Crystal record: ScSn2N3 (P-3m1)

This crystal was built from ScHf2N3 (P-3m1) by replacing Hf by Sn.

We optimised the atoms and lattice with plane-wave r2SCAN in our DFT code, keeping the symmetry. We then ran RPA@r2SCAN (VASP) on the result. For comparison we relaxed it with the hybrid HSE06 (our DFT code) and PBEsol (our DFT code).

Computing times, on virtual CPUs of a shared AMD EPYC server
Method | k-points | One run
r2SCAN (our DFT code) | 14×14×5 | 41 s on 1 CPU
r2SCAN (VASP) | 14×14×5 | not given
PBEsol (our DFT code) | 14×14×5 | 26 s on 1 CPU
rMS-RPBEl (VASP) | 14×14×5 | not given
r2SCAN+SOC (our DFT code) | 14×14×5 | 95 s on 1 CPU
HSE06 (our DFT code) | 11×11×4 | 50 s on 4 CPUs
HSE03 (our DFT code) | 11×11×4 | 43 s on 4 CPUs
RPA@r2SCAN (VASP) | n/a | not given
One run is the wall time to compute the 6-atom cell from scratch, at fixed geometry with those k-points, plus any analysis of its bands, orbitals and charges, which differs between methods. The RPA's time for a cell covers about twenty starts of its program, on the primitive cell and several k-meshes, which count as one run.

A machine-learned potential finds that this structure, once disturbed, distorts and gains at least 175 meV per atom. The RPA's numerical error is about 5 meV per atom in a crystal with a clear gap and 15 in one without, or at times three times that, so it doesn't resolve smaller differences. HSE06 tends to make a metal's bands too wide and its moments too large, so a GGA is often nearer to measurement. The density of states is a broadened average over interpolated bands, and can be 20% or more from the value at the Fermi level itself.

The crystal is trigonal (P-3m1). Its primitive cell in extended XYZ format, in Å:
6
Lattice="3.3243 0 0 -1.6622 2.8789 0 0 0 8.2963" pbc="T T T"
N 0 0 4.148
N 0 1.919 7.058
N 1.662 0.96 1.239
Sc 0 0 0
Sn 0 1.919 2.718
Sn 1.662 0.96 5.578

At 0 K, PBEsol finds it unstable, with imaginary vibration at the zone centre (down to 565i cm⁻¹).

Property | Method and value
Formation energy (eV/atom) | r2SCAN gives −0.222, HSE06 gives −0.055, PBEsol gives −0.287, RPA@r2SCAN gives −0.181
Volume per atom (Å³) | r2SCAN gives 13.23, HSE06 gives 13.11, PBEsol gives 13.06
Bulk modulus (GPa) | PBEsol gives 163
Density of states at E_F (states/eV per atom) | r2SCAN gives 0.13, HSE06 gives 0.10, PBEsol gives 0.16
Shear modulus (GPa) | PBEsol gives 69
Debye temperature from elasticity (K) | PBEsol gives 449
Highest phonon at Γ (cm⁻¹) | PBEsol gives 504

It has no band gap in r2SCAN, and the states at the Fermi level are mainly Sn s and N p. It has none in HSE06 or HSE03 either.